Relaxed structures: Ca2CrTaO6

In Ca2CrTaO6, every Ta atom was replaced by V, Nb or Sb. Each began in the structure of Ca2CrTaO6, and the atoms and the lattice relaxed within its symmetry.

Ca2CrTaO6 (C2/m), spin-polarized, relaxed in PBEsol (GPAW):
{"group": "C2/m", "cell": {"a": 9.382, "b": 5.459, "c": 5.466, "beta": 125.33}, "sites": [["Ca", "4i", 0.2486, 0.5, 0.2334], ["Cr", "2a", 0, 0, 0], ["O", "4i", 0.2491, 0, 0.3403], ["O", "8j", 0.0497, 0.2485, 0.8007], ["Ta", "2d", 0, 0.5, 0.5]]}

Ca2CrVO6 (C2/m), spin-polarized, relaxed in PBEsol (GPAW):
{"group": "C2/m", "cell": {"a": 9.152, "b": 5.295, "c": 5.332, "beta": 125.58}, "sites": [["Ca", "4i", 0.2496, 0.5, 0.2588], ["Cr", "2a", 0, 0, 0], ["O", "4i", 0.247, 0.5, 0.8224], ["O", "8j", 0.0403, 0.2516, 0.2928], ["V", "2d", 0, 0.5, 0.5]]}

Ca2CrNbO6 (C2/m), spin-polarized, relaxed in PBEsol (GPAW):
{"group": "C2/m", "cell": {"a": 9.363, "b": 5.444, "c": 5.454, "beta": 125.35}, "sites": [["Ca", "4i", 0.2486, 0.5, 0.2339], ["Cr", "2a", 0, 0, 0], ["Nb", "2d", 0, 0.5, 0.5], ["O", "4i", 0.2494, 0, 0.3387], ["O", "8j", 0.0486, 0.2487, 0.7996]]}

Ca2CrSbO6 (C2/m), spin-polarized, relaxed in r2SCAN (VASP):
{"group": "C2/m", "cell": {"a": 9.447, "b": 5.471, "c": 5.499, "beta": 125.44}, "sites": [["Ca", "4i", 0.2495, 0.5, 0.2347], ["Cr", "2a", 0, 0, 0], ["O", "4i", 0.2486, 0.5, 0.6553], ["O", "8j", 0.0521, 0.2501, 0.8005], ["Sb", "2d", 0, 0.5, 0.5]]}

Ca2CrVO6 (C2/m), held on the lattice of Ca2CrTaO6, spin-polarized, relaxed in r2SCAN (VASP):
{"group": "C2/m", "cell": {"a": 9.442, "b": 5.486, "c": 5.495, "beta": 125.38}, "sites": [["Ca", "4i", 0.2495, 0.5, 0.2389], ["Cr", "2a", 0, 0, 0], ["O", "4i", 0.2424, 0.5, 0.671], ["O", "8j", 0.0385, 0.2558, 0.7814], ["V", "2d", 0, 0.5, 0.5]]}

Ca2CrVO6 (C2/m), held on the lattice of Ca2CrTaO6, spin-polarized, relaxed in PBEsol (GPAW):
{"group": "C2/m", "cell": {"a": 9.382, "b": 5.459, "c": 5.466, "beta": 125.33}, "sites": [["Ca", "4i", 0.249, 0.5, 0.2375], ["Cr", "2a", 0, 0, 0], ["O", "4i", 0.2455, 0.5, 0.6733], ["O", "8j", 0.0389, 0.253, 0.7855], ["V", "2d", 0, 0.5, 0.5]]}
